Relaxed structures: InN

Films of InN with (10-10) faces were cut to different thicknesses. Each has the bulk's composition, and bare surfaces. The in-plane lattice was held at the bulk's, and all atoms relaxed.

The (10-10) surface of InN (P63mc), 6.1 Å film, relaxed in PBEsol (Quantum ESPRESSO):
8
Lattice="3.5311 0 0 0 5.7035 0 0 0 17.0864" pbc="T T F"
N 1.766 3.572 6.482
In 1.766 5.577 6.86
In 0 2.874 7.332
N 0 0.753 7.559
N 0 3.604 9.528
In 0 0.022 9.755
In 1.766 2.725 10.226
N 1.766 0.721 10.605

The (10-10) surface of InN (P63mc), 9.2 Å film, relaxed in PBEsol (Quantum ESPRESSO):
12
Lattice="3.5311 0 0 0 5.7035 0 0 0 20.1512" pbc="T T F"
N 1.766 3.541 6.497
In 1.766 5.552 6.805
In 0 2.884 7.417
N 0 0.741 7.536
N 0 3.571 9.543
In 0 0.023 9.644
In 1.766 2.874 10.507
N 1.766 0.72 10.608
N 1.766 3.593 12.615
In 1.766 0.032 12.734
In 0 2.701 13.347
N 0 0.689 13.654

The (10-10) surface of InN (P63mc), 12.3 Å film, relaxed in PBEsol (Quantum ESPRESSO):
16
Lattice="3.5311 0 0 0 5.7035 0 0 0 23.216" pbc="T T F"
N 1.766 3.53 6.502
In 1.766 5.542 6.796
In 0 2.88 7.435
N 0 0.734 7.534
In 0 0.005 9.627
N 0 3.557 9.554
N 1.766 0.718 10.599
In 1.766 2.882 10.556
N 1.766 3.57 12.617
In 1.766 0.03 12.661
In 0 2.857 13.589
N 0 0.705 13.662
N 0 3.585 15.682
In 0 0.028 15.781
In 1.766 2.691 16.42
N 1.766 0.678 16.714
